W2MoCrC3N (P1)

This crystal was derived from W2MoCrN4 (P-6m2; itself made from MoN by substitution) by rearranging the Cr and Mo atoms into a pattern of space group P-62m, then replacing 75% of the N by C in an ordered pattern.

Structure relaxed by PBEsol in a DFT program. Also run on that structure: the hybrid HSE06.

Computing times, on virtual CPUs of a shared AMD EPYC server
Method | k-points | One run
PBEsol | 8×8×3 | 92 s on 4 CPUs
r2SCAN | 8×8×3 | 2.5 min on 2 CPUs
HSE06 | 8×8×3 | 3.4 min on 12 CPUs
PBEsol+DMFT (w2dynamics) | 8×8×4 | not given
One run is the wall time to compute the 24-atom cell from scratch, at fixed geometry with those k-points, plus any analysis of its bands, orbitals and charges, which differs between methods. DMFT's k-points and times are for primitive cells, which can have fewer atoms, and one run covers its bands and all the iterations of its loop.

The properties listed below are for a state with no moment on Cr. The formation energy's elemental references include diamond-cubic C. HSE06 tends to make a metal's bands too wide and its moments too large, so a GGA is often nearer to measurement. The density of states is a broadened average over interpolated bands, and can be 20% or more from the value at the Fermi level itself.

The crystal is triclinic (P1). Its primitive cell in extended XYZ format, in Å:
24
Lattice="0.0013 4.9143 -0.003 -4.2566 -2.4582 0.0037 -0.0058 -0.0071 11.1097" pbc="T T T"
C -0.022 1.656 1.345
C -2.82 1.654 1.347
C -1.418 4.056 1.357
C -2.867 -1.626 4.268
C -4.225 0.835 4.255
C -2.872 -1.63 6.853
C -1.421 0.783 6.864
C -0.033 1.64 9.75
C -2.812 1.648 9.752
N -1.422 0.783 4.263
N -4.224 0.826 6.859
N -1.431 4.065 9.746
Cr -0.002 4.908 5.556
Cr -2.837 0 5.56
Cr -1.42 2.459 0
Mo -1.41 2.448 5.558
Mo -0.012 4.903 11.105
Mo -2.84 -0.013 11.11
W -4.255 -2.457 2.812
W -2.841 -0.001 2.811
W -1.419 2.462 2.783
W -4.255 -2.454 8.3
W -2.846 -0.004 8.298
W -1.433 2.443 8.327

Property | PBEsol | HSE06
Formation energy (eV/atom) | −0.210 | n/a
Volume per atom (Å³) | 9.68 | n/a
Density of states within 0.4 eV of E_F (states/eV per atom) | 0.27 | 0.20

It has no band gap in PBEsol, and the states at the Fermi level are mainly W d and Cr d. It has none in HSE06 either. Dynamical mean-field theory (PBEsol+DMFT in w2dynamics; U = 5.7 eV and J = 0.7 eV on Cr d; U = 3.7 eV and J = 0.53 eV on Mo d; a static U of 6 eV on N p) describes the paramagnet at 600 K. Such results depend on U and J, and some true Mott insulators stay metals. The paramagnet is a Fermi liquid. It has a mass enhancement of 1.1 and no large unscreened d moment.

At 0 K, the machine-learned potential PET-OMat-S finds no imaginary vibration at the zone centre. Its PBEsol energy of mixing from W2MoCrN4 and W2MoCrC4 in the P-62m structure is −46 meV/atom.